Relaxed structures: In2NP

In In2NP, every In atom was replaced by Al or Ga. Each began in the structure of In2NP, and the atoms and the lattice relaxed within its symmetry.

In2NP (P3m1), relaxed in r2SCAN (our DFT code):
{"group": "P3m1", "cell": {"a": 3.84, "c": 6.381}, "sites": [["In", "1a", 0, 0, 0.039], ["In", "1b", "1/3", "2/3", 0.4708], ["N", "1a", 0, 0, 0.3792], ["P", "1b", "1/3", "2/3", 0.8711]]}

In2NP (P3m1), relaxed in LDA (VASP):
{"group": "P3m1", "cell": {"a": 3.783, "c": 6.335}, "sites": [["In", "1a", 0, 0, 0.0408], ["In", "1b", "1/3", "2/3", 0.4702], ["N", "1a", 0, 0, 0.3796], ["P", "1b", "1/3", "2/3", 0.8693]]}

In2NP (P3m1), relaxed in SCAN (VASP):
{"group": "P3m1", "cell": {"a": 3.832, "c": 6.365}, "sites": [["In", "1a", 0, 0, 0.0383], ["In", "1b", "1/3", "2/3", 0.4715], ["N", "1a", 0, 0, 0.379], ["P", "1b", "1/3", "2/3", 0.8712]]}

In2NP (P3m1), relaxed in optB88-vdW (CP2K):
{"group": "P3m1", "cell": {"a": 3.891, "c": 6.49}, "sites": [["In", "1a", 0, 0, 0.0391], ["In", "1b", "1/3", "2/3", 0.471], ["N", "1a", 0, 0, 0.379], ["P", "1b", "1/3", "2/3", 0.8708]]}

Al2NP (P3m1), relaxed in SCAN (VASP):
{"group": "P3m1", "cell": {"a": 3.46, "c": 5.742}, "sites": [["Al", "1a", 0, 0, 0.0486], ["Al", "1b", "1/3", "2/3", 0.4619], ["N", "1a", 0, 0, 0.3778], ["P", "1b", "1/3", "2/3", 0.8717]]}

Al2NP (P3m1), relaxed in optB88-vdW (CP2K):
{"group": "P3m1", "cell": {"a": 3.49, "c": 5.787}, "sites": [["Al", "1a", 0, 0, 0.0467], ["Al", "1b", "1/3", "2/3", 0.4641], ["N", "1a", 0, 0, 0.3763], ["P", "1b", "1/3", "2/3", 0.8729]]}

Ga2NP (P3m1), relaxed in optB88-vdW (CP2K):
{"group": "P3m1", "cell": {"a": 3.569, "c": 5.923}, "sites": [["Ga", "1a", 0, 0, 0.0403], ["Ga", "1b", "1/3", "2/3", 0.4698], ["N", "1a", 0, 0, 0.3761], ["P", "1b", "1/3", "2/3", 0.8738]]}
